Relaxed structures: Hf6FeIn2

In Hf6FeIn2, one In atom in 6 was replaced by Zn, Ag or Pb. All runs used one cell of 27 atoms, in which the atoms and the lattice relaxed.

Hf6FeIn2 (P-62m), relaxed in r2SCAN (VASP):
{"group": "P-62m", "cell": {"a": 8.0, "c": 3.353}, "sites": [["Fe", "1a", 0, 0, 0], ["Hf", "3f", 0, 0.6195, 0], ["Hf", "3g", 0, 0.2407, 0.5], ["In", "2d", "1/3", "2/3", 0.5]]}

Hf6FeIn2 (P-62m), relaxed in PBEsol (VASP):
{"group": "P-62m", "cell": {"a": 7.944, "c": 3.315}, "sites": [["Fe", "1a", 0, 0, 0], ["Hf", "3f", 0, 0.3782, 0], ["Hf", "3g", 0, 0.7578, 0.5], ["In", "2d", "1/3", "2/3", 0.5]]}

Zn substituting for In in Hf6FeIn2 (P-62m), 1 in 6, relaxed in r2SCAN (VASP):
{"group": "P-6", "cell": {"a": 7.963, "c": 10.014}, "sites": [["Fe", "1f", "2/3", "1/3", 0.5], ["Fe", "2i", "2/3", "1/3", 0.1646], ["Hf", "3j", 0.4233, 0.3348, 0], ["Hf", "3k", 0.0528, 0.3424, 0.5], ["Hf", "6l", 0.0447, 0.3192, 0.1614], ["Hf", "6l", 0.4267, 0.3343, 0.3317], ["In", "1c", "1/3", "2/3", 0], ["In", "2g", 0, 0, 0.3404], ["In", "2h", "1/3", "2/3", 0.322], ["Zn", "1a", 0, 0, 0]]}

Zn substituting for In in Hf6FeIn2 (P-62m), 1 in 6, relaxed in PBEsol (VASP):
{"group": "P-6", "cell": {"a": 7.903, "c": 9.906}, "sites": [["Fe", "1f", "2/3", "1/3", 0.5], ["Fe", "2i", "2/3", "1/3", 0.1635], ["Hf", "3j", 0.421, 0.3349, 0], ["Hf", "3k", 0.0507, 0.3415, 0.5], ["Hf", "6l", 0.0432, 0.32, 0.1609], ["Hf", "6l", 0.4256, 0.3344, 0.3314], ["In", "1c", "1/3", "2/3", 0], ["In", "2g", 0, 0, 0.3394], ["In", "2h", "1/3", "2/3", 0.3226], ["Zn", "1a", 0, 0, 0]]}

Ag substituting for In in Hf6FeIn2 (P-62m), 1 in 6, relaxed in r2SCAN (VASP):
{"group": "P-6", "cell": {"a": 8.008, "c": 9.976}, "sites": [["Ag", "1a", 0, 0, 0], ["Fe", "1f", "2/3", "1/3", 0.5], ["Fe", "2i", "2/3", "1/3", 0.1679], ["Hf", "3j", 0.4306, 0.3393, 0], ["Hf", "3k", 0.0499, 0.3394, 0.5], ["Hf", "6l", 0.0446, 0.3231, 0.1629], ["Hf", "6l", 0.4268, 0.3351, 0.3324], ["In", "1c", "1/3", "2/3", 0], ["In", "2g", 0, 0, 0.3395], ["In", "2h", "1/3", "2/3", 0.3257]]}

Ag substituting for In in Hf6FeIn2 (P-62m), 1 in 6, relaxed in PBEsol (VASP):
{"group": "P-6", "cell": {"a": 7.95, "c": 9.852}, "sites": [["Ag", "1a", 0, 0, 0], ["Fe", "1f", "2/3", "1/3", 0.5], ["Fe", "2i", "2/3", "1/3", 0.1667], ["Hf", "3j", 0.4273, 0.3383, 0], ["Hf", "3k", 0.0469, 0.3371, 0.5], ["Hf", "6l", 0.0434, 0.3248, 0.1631], ["Hf", "6l", 0.4256, 0.3351, 0.3321], ["In", "1c", "1/3", "2/3", 0], ["In", "2g", 0, 0, 0.3374], ["In", "2h", "1/3", "2/3", 0.3278]]}

Pb substituting for In in Hf6FeIn2 (P-62m), 1 in 6, relaxed in r2SCAN (VASP):
{"group": "P-6", "cell": {"a": 7.994, "c": 10.107}, "sites": [["Fe", "1f", "2/3", "1/3", 0.5], ["Fe", "2i", "2/3", "1/3", 0.1671], ["Hf", "3j", 0.4288, 0.3352, 0], ["Hf", "3k", 0.0475, 0.3358, 0.5], ["Hf", "6l", 0.0481, 0.3336, 0.1696], ["Hf", "6l", 0.4265, 0.3335, 0.3335], ["In", "1c", "1/3", "2/3", 0], ["In", "2g", 0, 0, 0.339], ["In", "2h", "1/3", "2/3", 0.334], ["Pb", "1a", 0, 0, 0]]}

Pb substituting for In in Hf6FeIn2 (P-62m), 1 in 6, relaxed in PBEsol (VASP):
{"group": "P-6", "cell": {"a": 7.944, "c": 9.993}, "sites": [["Fe", "1f", "2/3", "1/3", 0.5], ["Fe", "2i", "2/3", "1/3", 0.1676], ["Hf", "3j", 0.4279, 0.335, 0], ["Hf", "3k", 0.0452, 0.3355, 0.5], ["Hf", "6l", 0.0461, 0.3339, 0.1698], ["Hf", "6l", 0.425, 0.3334, 0.3338], ["In", "1c", "1/3", "2/3", 0], ["In", "2g", 0, 0, 0.3385], ["In", "2h", "1/3", "2/3", 0.3342], ["Pb", "1a", 0, 0, 0]]}
